Relaxed structures: BaCaPH

In BaCaPH, every P atom was replaced by N, As or Sb. Each began in the structure of BaCaPH, and the atoms and the lattice relaxed within its symmetry.

BaCaPH (P63mc), relaxed in r2SCAN (VASP) (doubtful):
{"group": "P6_3mc", "cell": {"a": 4.789, "c": 10.825}, "sites": [["Ba", "2b", "1/3", "2/3", 0.0006], ["Ca", "2a", 0, 0, 0.2415], ["H", "2a", 0, 0, 0.4541], ["P", "2b", "1/3", "2/3", 0.6867]]}

BaCaPH (P63mc), relaxed in PBEsol (VASP):
{"group": "P6_3mc", "cell": {"a": 4.769, "c": 10.391}, "sites": [["Ba", "2b", "1/3", "2/3", 0.9986], ["Ca", "2a", 0, 0, 0.237], ["H", "2a", 0, 0, 0.4626], ["P", "2b", "1/3", "2/3", 0.6847]]}

BaCaPH (P63mc), relaxed in PBEsol+D3 (GPAW):
{"group": "P6_3mc", "cell": {"a": 4.748, "c": 10.351}, "sites": [["Ba", "2b", "1/3", "2/3", 0.9981], ["Ca", "2a", 0, 0, 0.2375], ["H", "2a", 0, 0, 0.4628], ["P", "2b", "1/3", "2/3", 0.6845]]}

BaCaPH (P63mc), relaxed in LAK (VASP):
{"group": "P6_3mc", "cell": {"a": 4.778, "c": 11.141}, "sites": [["Ba", "2b", "1/3", "2/3", 0.0029], ["Ca", "2a", 0, 0, 0.2447], ["H", "2a", 0, 0, 0.4482], ["P", "2b", "1/3", "2/3", 0.6872]]}

BaCaPH (P63mc), relaxed in HSE06 (VASP):
{"group": "P6_3mc", "cell": {"a": 4.774, "c": 10.87}, "sites": [["Ba", "2b", "1/3", "2/3", 0.0012], ["Ca", "2a", 0, 0, 0.2424], ["H", "2a", 0, 0, 0.4532], ["P", "2b", "1/3", "2/3", 0.686]]}

BaCaPH (P63mc), relaxed in optB88-vdW (SIESTA):
{"group": "P6_3mc", "cell": {"a": 4.76, "c": 10.961}, "sites": [["Ba", "2b", "1/3", "2/3", 0.0007], ["Ca", "2a", 0, 0, 0.2449], ["H", "2a", 0, 0, 0.4517], ["P", "2b", "1/3", "2/3", 0.6856]]}

BaCaNH (P63mc), relaxed in PBEsol (VASP):
{"group": "P6_3mc", "cell": {"a": 4.259, "c": 9.539}, "sites": [["Ba", "2b", "1/3", "2/3", 0.9879], ["Ca", "2a", 0, 0, 0.2216], ["H", "2a", 0, 0, 0.4672], ["N", "2b", "1/3", "2/3", 0.7062]]}

BaCaNH (P63mc), relaxed in PBEsol+D3 (GPAW):
{"group": "P6_3mc", "cell": {"a": 4.243, "c": 9.531}, "sites": [["Ba", "2b", "1/3", "2/3", 0.9893], ["Ca", "2a", 0, 0, 0.2226], ["H", "2a", 0, 0, 0.467], ["N", "2b", "1/3", "2/3", 0.704]]}

BaCaNH (P63mc), relaxed in LAK (VASP):
{"group": "P6_3mc", "cell": {"a": 4.339, "c": 9.76}, "sites": [["Ba", "2b", "1/3", "2/3", 0.9888], ["Ca", "2a", 0, 0, 0.2225], ["H", "2a", 0, 0, 0.464], ["N", "2b", "1/3", "2/3", 0.7075]]}

BaCaNH (P63mc), relaxed in HSE06 (VASP):
{"group": "P6_3mc", "cell": {"a": 4.295, "c": 9.677}, "sites": [["Ba", "2b", "1/3", "2/3", 0.9874], ["Ca", "2a", 0, 0, 0.2221], ["H", "2a", 0, 0, 0.4656], ["N", "2b", "1/3", "2/3", 0.7079]]}

BaCaAsH (P63mc), relaxed in PBEsol (VASP):
{"group": "P6_3mc", "cell": {"a": 4.843, "c": 10.675}, "sites": [["As", "2b", "1/3", "2/3", 0.6831], ["Ba", "2b", "1/3", "2/3", 0.9991], ["Ca", "2a", 0, 0, 0.242], ["H", "2a", 0, 0, 0.4587]]}

BaCaAsH (P63mc), relaxed in PBEsol+D3 (GPAW):
{"group": "P6_3mc", "cell": {"a": 4.823, "c": 10.583}, "sites": [["As", "2b", "1/3", "2/3", 0.6827], ["Ba", "2b", "1/3", "2/3", 0.9983], ["Ca", "2a", 0, 0, 0.2418], ["H", "2a", 0, 0, 0.4601]]}

BaCaAsH (P63mc), relaxed in LAK (VASP):
{"group": "P6_3mc", "cell": {"a": 4.861, "c": 11.448}, "sites": [["As", "2b", "1/3", "2/3", 0.6849], ["Ba", "2b", "1/3", "2/3", 0.0031], ["Ca", "2a", 0, 0, 0.2492], ["H", "2a", 0, 0, 0.4457]]}

BaCaAsH (P63mc), relaxed in HSE06 (VASP):
{"group": "P6_3mc", "cell": {"a": 4.851, "c": 11.15}, "sites": [["As", "2b", "1/3", "2/3", 0.6842], ["Ba", "2b", "1/3", "2/3", 0.0019], ["Ca", "2a", 0, 0, 0.2465], ["H", "2a", 0, 0, 0.4503]]}

BaCaSbH (P63mc), relaxed in PBEsol (VASP):
{"group": "P6_3mc", "cell": {"a": 5.063, "c": 11.288}, "sites": [["Ba", "2b", "1/3", "2/3", 0.9994], ["Ca", "2a", 0, 0, 0.2521], ["H", "2a", 0, 0, 0.4521], ["Sb", "2b", "1/3", "2/3", 0.6793]]}

BaCaSbH (P63mc), relaxed in PBEsol+D3 (GPAW):
{"group": "P6_3mc", "cell": {"a": 5.042, "c": 11.13}, "sites": [["Ba", "2b", "1/3", "2/3", 0.9984], ["Ca", "2a", 0, 0, 0.2514], ["H", "2a", 0, 0, 0.4546], ["Sb", "2b", "1/3", "2/3", 0.6785]]}

BaCaSbH (P63mc), relaxed in LAK (VASP):
{"group": "P6_3mc", "cell": {"a": 5.145, "c": 11.843}, "sites": [["Ba", "2b", "1/3", "2/3", 0.0017], ["Ca", "2a", 0, 0, 0.2549], ["H", "2a", 0, 0, 0.4437], ["Sb", "2b", "1/3", "2/3", 0.6826]]}

BaCaSbH (P63mc), relaxed in HSE06 (VASP):
{"group": "P6_3mc", "cell": {"a": 5.105, "c": 11.632}, "sites": [["Ba", "2b", "1/3", "2/3", 0.0016], ["Ca", "2a", 0, 0, 0.2537], ["H", "2a", 0, 0, 0.4465], ["Sb", "2b", "1/3", "2/3", 0.6811]]}

BaCaSbH (P63mc), relaxed in optB88-vdW (SIESTA):
{"group": "P6_3mc", "cell": {"a": 5.061, "c": 11.696}, "sites": [["Ba", "2b", "1/3", "2/3", 0.0004], ["Ca", "2a", 0, 0, 0.2558], ["H", "2a", 0, 0, 0.4463], ["Sb", "2b", "1/3", "2/3", 0.6805]]}

BaCaAsH (P63mc), held on the lattice of BaCaPH, relaxed in r2SCAN (VASP):
{"group": "P6_3mc", "cell": {"a": 4.787, "c": 10.835}, "sites": [["As", "2b", "1/3", "2/3", 0.6834], ["Ba", "2b", "1/3", "2/3", 0.9995], ["Ca", "2a", 0, 0, 0.2453], ["H", "2a", 0, 0, 0.4547]]}

BaCaAsH (P63mc), held on the lattice of BaCaPH, relaxed in PBEsol (VASP):
{"group": "P6_3mc", "cell": {"a": 4.769, "c": 10.392}, "sites": [["As", "2b", "1/3", "2/3", 0.6805], ["Ba", "2b", "1/3", "2/3", 0.9975], ["Ca", "2a", 0, 0, 0.2415], ["H", "2a", 0, 0, 0.4634]]}

BaCaAsH (P63mc), held on the lattice of BaCaPH, relaxed in PBEsol+D3 (GPAW):
{"group": "P6_3mc", "cell": {"a": 4.748, "c": 10.351}, "sites": [["As", "2b", "1/3", "2/3", 0.6801], ["Ba", "2b", "1/3", "2/3", 0.9968], ["Ca", "2a", 0, 0, 0.242], ["H", "2a", 0, 0, 0.464]]}

BaCaAsH (P63mc), held on the lattice of BaCaPH, relaxed in LAK (VASP):
{"group": "P6_3mc", "cell": {"a": 4.777, "c": 11.15}, "sites": [["As", "2b", "1/3", "2/3", 0.6836], ["Ba", "2b", "1/3", "2/3", 0.0007], ["Ca", "2a", 0, 0, 0.2494], ["H", "2a", 0, 0, 0.4492]]}

BaCaAsH (P63mc), held on the lattice of BaCaPH, relaxed in HSE06 (VASP):
{"group": "P6_3mc", "cell": {"a": 4.772, "c": 10.88}, "sites": [["As", "2b", "1/3", "2/3", 0.6827], ["Ba", "2b", "1/3", "2/3", 0], ["Ca", "2a", 0, 0, 0.2462], ["H", "2a", 0, 0, 0.454]]}
